Relaxed structures: Ge5SiN8

One point defect at a time was put into Ge5SiN8: Ge vacancy (site 1 of 2); O interstitial. The perfect cell has 28 atoms. Its lattice was held, and the atoms relaxed.

A neutral Ge vacancy (site 1 of 2) in Ge5SiN8 (I-4), 28-atom cell, spin-polarized, relaxed in r2SCAN (VASP):
{"group": "P-4", "cell": {"a": 6.768, "c": 6.716}, "sites": [["Ge", "1d", 0.5, 0.5, 0.5], ["Ge", "4h", 0.1293, 0.2493, 0.3752], ["Ge", "4h", 0.2463, 0.6313, 0.1242], ["N", "4h", 0.0182, 0.7177, 0.6092], ["N", "4h", 0.0183, 0.7739, 0.1483], ["N", "4h", 0.2082, 0.4685, 0.904], ["N", "4h", 0.2836, 0.4697, 0.343], ["Si", "2g", 0, 0.5, 0.7533]]}

A neutral Ge vacancy (site 1 of 2) in Ge5SiN8 (I-4), 28-atom cell, spin-polarized, relaxed in PBEsol (GPAW):
{"group": "P-4", "cell": {"a": 6.799, "c": 6.739}, "sites": [["Ge", "1d", 0.5, 0.5, 0.5], ["Ge", "4h", 0.1268, 0.2487, 0.3718], ["Ge", "4h", 0.2432, 0.6334, 0.1241], ["N", "4h", 0.0166, 0.7789, 0.1426], ["N", "4h", 0.0181, 0.7185, 0.6085], ["N", "4h", 0.2091, 0.4691, 0.9025], ["N", "4h", 0.282, 0.4707, 0.3432], ["Si", "2g", 0, 0.5, 0.7517]]}

A neutral O interstitial in Ge5SiN8 (I-4), 28-atom cell, relaxed in r2SCAN (VASP):
29
Lattice="0 0 6.7159 0 -6.7683 0 6.7683 0 0" pbc="T T T"
Ge 0.881 -1.746 0.643
N 4.875 -6.619 0.668
N 1.813 -0.161 0.708
Ge 5.844 -5.073 0.869
N 4.76 -3.585 0.93
N 1.982 -3.187 0.927
Ge 3.351 -0.002 1.694
N 6.479 -1.892 2.016
N 0.144 -5.234 2.4
Ge 1.676 -4.177 2.466
Ge 4.895 -2.621 2.465
N 3.181 -5.231 2.677
N 3.503 -1.471 2.76
O 0.349 -1.233 3.061
Si 0.065 -6.481 3.593
N 5.175 -3.56 4.003
N 1.531 -3.249 4.041
Ge 4.157 -5.061 4.214
Ge 2.397 -1.608 4.225
N 5.294 -6.503 4.373
N 1.534 -6.724 4.489
Ge 6.715 -3.389 4.963
N 3.514 -1.891 5.712
N 3.217 -4.802 5.762
Ge 5.039 -0.85 5.842
N 6.581 -1.844 5.904
Ge 1.699 -5.782 6.005
N 0.145 -4.819 6.117
Si 3.388 -3.351 6.656
